Relaxed structures: W3Ag

One point defect at a time was put into W3Ag: Ag vacancy; W-on-Ag antisite; H interstitial. The perfect cell has 32 atoms. Its lattice was held, and the atoms relaxed.

A neutral Ag vacancy in W3Ag (Pm-3m), 32-atom cell, relaxed in PBEsol (Quantum ESPRESSO):
{"group": "Pm-3m", "cell": {"a": 7.937}, "sites": [["Ag", "1b", 0.5, 0.5, 0.5], ["Ag", "3c", 0, 0.5, 0.5], ["Ag", "3d", 0, 0, 0.5], ["W", "12i", 0, 0.2456, 0.2456], ["W", "12j", 0.2498, 0.2498, 0.5]]}

A neutral W-on-Ag antisite in W3Ag (Pm-3m), 32-atom cell, relaxed in PBEsol (Quantum ESPRESSO):
{"group": "Pm-3m", "cell": {"a": 7.937}, "sites": [["Ag", "1b", 0.5, 0.5, 0.5], ["Ag", "3c", 0, 0.5, 0.5], ["Ag", "3d", 0, 0, 0.5], ["W", "1a", 0, 0, 0], ["W", "12i", 0, 0.2514, 0.2514], ["W", "12j", 0.2505, 0.2505, 0.5]]}

A neutral H interstitial in W3Ag (Pm-3m), 32-atom cell, relaxed in PBEsol (Quantum ESPRESSO):
{"group": "Pm-3m", "cell": {"a": 7.937}, "sites": [["Ag", "8g", 0.2506, 0.2506, 0.2506], ["H", "1b", 0.5, 0.5, 0.5], ["W", "6e", 0, 0, 0.249], ["W", "6f", 0.2435, 0.5, 0.5], ["W", "12h", 0, 0.2483, 0.5]]}
